Crystal record: CuPbF6 (P-31c)

CuPbF6 was modelled from CuGeF6 (P-31c) by replacing Ge by Pb.

How was it computed?
The geometry is from r2SCAN (our DFT code, 500 eV cutoff) under symmetry constraints. Values from PBEsol (our DFT code) and the machine-learned potential SevenNet-0 follow a separate relaxation.

Computing times, on virtual CPUs of a shared AMD EPYC server
Method | k-points | One run
r2SCAN (our DFT code) | 8×8×4 | 1.9 min on 1 CPU
r2SCAN (VASP) | 8×8×4 | not given
PBEsol (our DFT code) | 8×8×4 | 2 min on 1 CPU
TASK (VASP) | 8×8×4 | not given
r2SCAN (our DFT code, second run) | 8×8×4 | 68 s on 2 CPUs
SevenNet-0 | n/a | under 1 s on 1 CPU
PBEsol+DMFT (w2dynamics) | 8×8×4 | not given
One run is the wall time to compute the 16-atom cell from scratch, at fixed geometry with those k-points, plus any analysis of its bands, orbitals and charges, which differs between methods. DMFT's k-points and times are for primitive cells, which can have fewer atoms, and one run covers its bands and all the iterations of its loop.

r2SCAN tends to overstate a metal's moments. r2SCAN often misses the gap of magnetic compounds like this one. Bulk CuPbF6 was computed with parallel spins. At its relaxed geometry under PBEsol, one antiparallel start ends about 40 meV per magnetic atom higher, and no other order was tried.

Where are the atoms?
data_CuPbF6
_symmetry_space_group_name_H-M 'P-31c'
_symmetry_Int_Tables_number 163
_cell_length_a 5.094
_cell_length_b 5.094
_cell_length_c 9.652
_cell_angle_alpha 90
_cell_angle_beta 90
_cell_angle_gamma 120
loop_
_atom_site_label
_atom_site_fract_x
_atom_site_fract_y
_atom_site_fract_z
F1 0.0311 0.349 0.1285
Cu1 0.3333 0.6667 0.25
Pb1 0 0 0

What does the calculation predict?
Property | Method and value
Formation energy (eV/atom) | r2SCAN gives −1.967, PBEsol gives −1.727, SevenNet-0 gives −1.738
Spin moment per atom (μB) | r2SCAN gives 0.13, PBEsol gives 0.13
Volume per atom (Å³) | r2SCAN gives 13.55, PBEsol gives 13.76, SevenNet-0 gives 14.92
Bulk modulus (GPa) | SevenNet-0 gives 24

It has no band gap in r2SCAN, and the states at the Fermi level are mainly Cu d and F p. The hybrid HSE06 in our DFT code has no result, as its electronic state failed the program's own checks. The hybrid HSE06 in the program VASP has no result, as it failed a test of convergence. Dynamical mean-field theory (PBEsol+DMFT in w2dynamics; U = 9.4 eV and J = 0.98 eV on Cu d; a static U of 12 eV on F p) describes the paramagnet at 600 K. Such results depend on U and J, and a gap is typically 0.6 eV off. The paramagnet is an insulator, whose states are 70% Cu d just below the gap and 13% just above. It has a gap of about 3.0 eV and unscreened d moments of up to 0.9 μB.

What is known of its stability?
At 0 K, SevenNet-0 finds no imaginary vibration in a supercell of 64 atoms.